Crystal record: TaRu6Al5 (Cmmm)

The starting structure is a calculated one from the Alexandria database (agm006075031).

Method
We optimised the atoms and lattice with plane-wave PBEsol in our DFT code, keeping the symmetry. We then ran the hybrid HSE06 (our DFT code) on the result. For comparison we relaxed it with the machine-learned potential MACE-MPA-0 and r2SCAN (VASP).

Computing times, on virtual CPUs of a shared AMD EPYC server
Method | k-points | One run
PBEsol (our DFT code) | 8×8×5 | 50 s on 1 CPU
SCAN+rVV10 (VASP) | 8×8×5 | not given
r2SCAN (VASP) | 8×8×5 | not given
HSE06 (our DFT code) | 8×8×5 | 78 s on 8 CPUs
MACE-MPA-0 | n/a | under 1 s on 1 CPU
One run is the wall time to compute the 12-atom cell from scratch, at fixed geometry with those k-points, plus any analysis of its bands, orbitals and charges, which differs between methods.

HSE06 tends to make a metal's bands too wide and its moments too large, so a GGA is often nearer to measurement. The density of states is a broadened average over interpolated bands, and can be 20% or more from the value at the Fermi level itself.

Structure
data_TaRu6Al5
_symmetry_space_group_name_H-M 'Cmmm'
_symmetry_Int_Tables_number 65
_cell_length_a 4.26
_cell_length_b 12.722
_cell_length_c 6.014
_cell_angle_alpha 90
_cell_angle_beta 90
_cell_angle_gamma 90
loop_
_atom_site_label
_atom_site_fract_x
_atom_site_fract_y
_atom_site_fract_z
Al1 0 0 0.5
Al2 0 0.3339 0
Al3 0 0.3346 0.5
Ru1 0 0.5 0.2558
Ru2 0 0.1691 0.2524
Ta1 0 0 0

Properties
Formation energy (eV/atom): PBEsol gives −0.668, MACE-MPA-0 gives −0.696, r2SCAN gives −0.767
Volume per atom (Å³): PBEsol gives 13.58, MACE-MPA-0 gives 14.07, r2SCAN gives 13.71
Bulk modulus (GPa): PBEsol gives 232, MACE-MPA-0 gives 219
Density of states within 0.4 eV of E_F (states/eV per atom): PBEsol gives 0.65, HSE06 gives 0.46, r2SCAN gives 0.61
Shear modulus (GPa): PBEsol gives 118, MACE-MPA-0 gives 126
Debye temperature from elasticity (K): PBEsol gives 493, MACE-MPA-0 gives 510
Highest phonon at Γ (cm⁻¹): PBEsol gives 348, MACE-MPA-0 gives 333

It has no band gap in PBEsol, and the states at the Fermi level are mainly Ru d. It has none in HSE06 either.

Stability
At 0 K, PBEsol finds no imaginary vibration at the zone centre.